TlVO3 (R3m)

TlVO3 was built from TlNiO3 (R3c) by replacing Ni by V.

Structure relaxed by PBE in the program VASP. Relaxed separately: the machine-learned potential PET-OMat-S.

Computing times, on virtual CPUs of a shared server
Method | k-points | Work | Runs | Total CPU time
PBE (VASP) | 7×7×7 | 5 cells of 10 atoms, relaxed | 59 | 8 h
PET-OMat-S | n/a | 5 cells of 10 atoms, relaxed, some with phonons and elastic constants | 75 | 0.4 min
This crystal was computed as one of a series. A total includes any relaxation, mostly from another method's geometry, and further runs for band edges, spin states, other properties or references, whose cells and meshes can differ.

A machine-learned potential finds that this structure, once disturbed, distorts and gains at least 134 meV per atom. Spin-orbit coupling is left out of the properties listed below, though the crystal holds Tl.

The crystal is trigonal (R3m). Its 10-atom cell in fractional coordinates:
a, b, c = 5.927, 5.927, 5.927 Å; α, β, γ = 58.42°, 58.42°, 58.42°
O 0.7327 0.2676 0.2676
O 0.2676 0.2676 0.7327
O 0.2676 0.7327 0.2676
O 0.7676 0.7676 0.2327
O 0.2327 0.7676 0.7676
O 0.7676 0.2327 0.7676
V 0.9703 0.9703 0.9703
V 0.4703 0.4703 0.4703
Tl 0.7333 0.7333 0.7333
Tl 0.2333 0.2333 0.2333

At 0 K, PET-OMat-S finds it unstable against strain.

Method | Band gap (eV) | Formation energy (eV/atom) | Volume per atom (Å³)
PBE | 1.34 | −1.776 | 14.19
PET-OMat-S | n/a | n/a | 13.96

In PBE the valence edge is mainly O p and Tl s; the conduction edge is mainly V d.

A sample of this composition has been made, with a cell that fits Pbcm (Ganne et al., 1974).